Trigonal KAg3ZrSeS3 from first principles

This crystal was modelled from KAg3ZrSe4 (P-43m) by replacing 75% of the Se by S in an ordered pattern.

How was it computed?
Structure relaxed by r2SCAN in the program VASP. Also run on that structure: G0W0@HSE06 (VASP). Relaxed separately: PBEsol (VASP).

Computing times, on virtual CPUs of a shared Intel Xeon server
Method | k-points | One run
r2SCAN (VASP) | 4×4×4 | 3.1 min on 1 CPU
PBEsol (VASP) | 4×4×4 | 79 s on 1 CPU
MS-PBEl (VASP) | 4×4×4 | 5.9 min on 1 CPU
LAK (VASP) | 4×4×4 | 4.2 min on 2 CPUs
HSE06 (VASP) | 3×3×3 | 7.2 min on 16 CPUs
G0W0@HSE06 (VASP) | 2×2×2 | 26 min on 16 CPUs
evGW0@PBEsol (VASP) | 2×2×2 | 11 min on 16 CPUs
One run is the wall time to compute the 9-atom cell from scratch, at fixed geometry with those k-points, plus any analysis of its bands, orbitals and charges, which differs between methods. Semilocal runs correct the energies, forces and stresses of HSE06 (VASP) for a coarse k-mesh, and a single run's time leaves them out.

The G0W0@HSE06 gap is rough, as its basis and k-mesh aren't fully converged. The formation energy's elemental references include the S8 molecule.

What does the calculation predict?
Property | Method and value
Band gap (eV) | r2SCAN gives 1.66, G0W0@HSE06 gives 2.67, PBEsol gives 1.27
Formation energy (eV/atom) | r2SCAN gives −0.921, PBEsol gives −0.779
Volume per atom (Å³) | r2SCAN gives 27.11, PBEsol gives 25.90
Mean static permittivity | PBEsol gives 7.1

In r2SCAN the gap is indirect; the valence edge is mainly Ag d, S p and Se p; the conduction edge is mainly Ag s and S s. The self-consistent evGW0@PBEsol in the program VASP gives a band gap of 2.29 eV. LAK in the program VASP disagrees on the volume per atom, giving 29.23 Å³.

What is known of its stability?
At 0 K, PBEsol finds no imaginary vibration at the zone centre.

Where are the atoms?
The crystal is trigonal (R3m). Its primitive cell in POSCAR format:
KAg3ZrSeS3
1.0
6.2581 0.2381 -0.2381
0.2381 6.2581 0.2381
-0.2381 0.2381 6.2581
K S Se Zr Ag
1 3 1 1 3
Direct
0.0733 0.9267 0.0733
0.2609 0.3143 0.2609
0.2609 0.7391 0.6857
0.6857 0.7391 0.2609
0.7445 0.2555 0.7445
0.4885 0.5115 0.4885
0.9871 0.5004 0.4996
0.4996 0.0129 0.4996
0.4996 0.5004 0.9871